Relaxed structures: In2Ga4Se3S3

In In2Ga4Se3S3, a fraction x of the In atoms was replaced by Al. Every composition used one cell of 12 atoms with 2 of these sites, and the atoms and the lattice relaxed.

In2Ga4Se3S3 (Cm), relaxed in LDA (SIESTA):
{"group": "Cm", "cell": {"a": 19.458, "b": 3.727, "c": 8.127, "beta": 105.03}, "sites": [["Ga", "2a", 0.1846, 0.5, 0.1798], ["Ga", "2a", 0.3165, 0, 0.8462], ["Ga", "2a", 0.3518, 0, 0.1556], ["Ga", "2a", 0.4816, 0.5, 0.8227], ["In", "2a", 0.0174, 0, 0.1513], ["In", "2a", 0.1496, 0.5, 0.8512], ["S", "2a", 0.1481, 0, 0.3141], ["S", "2a", 0.2513, 0.5, 0.7112], ["S", "2a", 0.4722, 0, 0.3029], ["Se", "2a", 0.0727, 0, 0.6652], ["Se", "2a", 0.3132, 0.5, 0.3098], ["Se", "2a", 0.407, 0, 0.6841]]}

AlInGa4Se3S3 (Cm), relaxed in r2SCAN+D3(BJ) (VASP):
{"group": "Cm", "cell": {"a": 19.263, "b": 3.702, "c": 8.296, "beta": 105.1}, "sites": [["Al", "2a", 0.0205, 0, 0.1635], ["Ga", "2a", 0.1837, 0.5, 0.1724], ["Ga", "2a", 0.316, 0, 0.843], ["Ga", "2a", 0.3497, 0, 0.1481], ["Ga", "2a", 0.4846, 0.5, 0.8518], ["In", "2a", 0.1486, 0.5, 0.8486], ["S", "2a", 0.1417, 0, 0.2975], ["S", "2a", 0.2507, 0.5, 0.7124], ["S", "2a", 0.4763, 0, 0.2724], ["Se", "2a", 0.0693, 0, 0.6753], ["Se", "2a", 0.3138, 0.5, 0.3053], ["Se", "2a", 0.4111, 0, 0.7037]]}

AlInGa4Se3S3 (Cm), relaxed in PBE+D3(BJ) (VASP):
{"group": "Cm", "cell": {"a": 19.314, "b": 3.712, "c": 8.219, "beta": 105.24}, "sites": [["Al", "2a", 0.0209, 0, 0.1661], ["Ga", "2a", 0.1836, 0.5, 0.1752], ["Ga", "2a", 0.3157, 0, 0.8396], ["Ga", "2a", 0.3497, 0, 0.1492], ["Ga", "2a", 0.4849, 0.5, 0.851], ["In", "2a", 0.1483, 0.5, 0.8466], ["S", "2a", 0.142, 0, 0.3045], ["S", "2a", 0.2498, 0.5, 0.706], ["S", "2a", 0.477, 0, 0.2778], ["Se", "2a", 0.0686, 0, 0.6687], ["Se", "2a", 0.3145, 0.5, 0.3118], ["Se", "2a", 0.411, 0, 0.6974]]}

AlInGa4Se3S3 (Cm), relaxed in LDA (SIESTA):
{"group": "Cm", "cell": {"a": 19.166, "b": 3.684, "c": 8.11, "beta": 105.24}, "sites": [["Al", "2a", 0.0206, 0, 0.1658], ["Ga", "2a", 0.1831, 0.5, 0.175], ["Ga", "2a", 0.3157, 0, 0.8401], ["Ga", "2a", 0.3501, 0, 0.1499], ["Ga", "2a", 0.4847, 0.5, 0.849], ["In", "2a", 0.1489, 0.5, 0.8467], ["S", "2a", 0.1424, 0, 0.308], ["S", "2a", 0.2497, 0.5, 0.7028], ["S", "2a", 0.4769, 0, 0.2828], ["Se", "2a", 0.0691, 0, 0.6667], ["Se", "2a", 0.3143, 0.5, 0.3133], ["Se", "2a", 0.4106, 0, 0.694]]}

Al2Ga4Se3S3 (Cm), relaxed in PBE+D3(BJ) (VASP):
{"group": "Cm", "cell": {"a": 19.038, "b": 3.672, "c": 8.147, "beta": 104.73}, "sites": [["Al", "2a", 0.0207, 0, 0.1729], ["Al", "2a", 0.1501, 0.5, 0.8308], ["Ga", "2a", 0.1797, 0.5, 0.1476], ["Ga", "2a", 0.316, 0, 0.8451], ["Ga", "2a", 0.3503, 0, 0.1555], ["Ga", "2a", 0.4839, 0.5, 0.8568], ["S", "2a", 0.1427, 0, 0.2937], ["S", "2a", 0.2463, 0.5, 0.7113], ["S", "2a", 0.4772, 0, 0.2893], ["Se", "2a", 0.0775, 0, 0.688], ["Se", "2a", 0.3104, 0.5, 0.3101], ["Se", "2a", 0.4111, 0, 0.6931]]}

Al2Ga4Se3S3 (Cm), relaxed in LDA (SIESTA):
{"group": "Cm", "cell": {"a": 18.897, "b": 3.645, "c": 8.063, "beta": 104.7}, "sites": [["Al", "2a", 0.0204, 0, 0.1715], ["Al", "2a", 0.1504, 0.5, 0.8322], ["Ga", "2a", 0.1796, 0.5, 0.1498], ["Ga", "2a", 0.3158, 0, 0.8452], ["Ga", "2a", 0.3507, 0, 0.1551], ["Ga", "2a", 0.4839, 0.5, 0.8544], ["S", "2a", 0.143, 0, 0.2977], ["S", "2a", 0.2463, 0.5, 0.7086], ["S", "2a", 0.4771, 0, 0.2925], ["Se", "2a", 0.0774, 0, 0.6853], ["Se", "2a", 0.3106, 0.5, 0.3112], ["Se", "2a", 0.4107, 0, 0.6905]]}
